Computed properties of Sc4As3Sb (Cmmm)

The starting structure is a calculated one from the Alexandria database (agm006021778).

Method
PBEsol: plane-wave DFT (VASP), gave the structure
PET-OMAD-S: machine-learned potential, relaxed for itself

Computing times, on virtual CPUs of a shared Intel Xeon server
Method | k-points | One run
PBEsol (VASP) | 6×6×9 | 2.7 min on 1 CPU
r2SCAN (VASP) | 6×6×9 | 3.3 min on 2 CPUs
HSE06 (VASP) | 6×6×8 | 35 min on 16 CPUs
PET-OMAD-S | n/a | under 1 s on 1 CPU
One run is the wall time to compute the 8-atom cell from scratch, at fixed geometry with those k-points, plus any analysis of its bands, orbitals and charges, which differs between methods. HSE06 (VASP) takes its exact exchange from every second k-point along each axis.

The thermal expansion is from quasi-harmonic theory to first order, for the perfect crystal. Against 74 measured crystals, r2SCAN's mean coefficient was typically 10% off, and one time in ten 30% or more. PBEsol's was no worse, at 9% and 21%. The phonons were computed in supercells, with k-meshes of their own and a smearing of 0.3 eV. The learned potential's expansion is only a rough guide: typically 10% off PBEsol's, and at times a third or more. A metal's electrons add a small part, which the learned potential leaves out. The heat capacity is that of harmonic phonons and any free electrons at the static lattice, with the work of expansion. Against 65 measured crystals, the heat capacity in r2SCAN or PBEsol was typically 1.5% off, and one time in ten 5% or more.

Structure
The crystal is orthorhombic (Cmmm). Its primitive cell in POSCAR format:
Sc4As3Sb
1.0
3.9121 -5.518 0
3.9121 5.518 0
0 0 3.8895
Sc As Sb
4 3 1
Direct
0.2363 0.2363 0
0.7637 0.7637 0
0.7567 0.2433 0.5
0.2433 0.7567 0.5
0 0 0.5
0 0.5 0
0.5 0 0
0.5 0.5 0.5

Properties
Property | Method and value
Formation energy (eV/atom) | PBEsol gives −1.277
Volume per atom (Å³) | PBEsol gives 20.99, PET-OMAD-S gives 20.96
Mean linear thermal expansion coefficient at 300 K (10⁻⁶/K) | PBEsol gives 11.2, PET-OMAD-S gives 11.5
Heat capacity at constant pressure at 300 K (J/(K·mol of atoms)) | PBEsol gives 23.8, PET-OMAD-S gives 23.8

It has no band gap in PBEsol, and the states at the Fermi level are mainly Sc d and As p. It has none in HSE06 either. MN12-L in the program VASP has no result, as it failed a test of convergence.

Stability
At 0 K, PBEsol finds no imaginary vibration at the zone centre.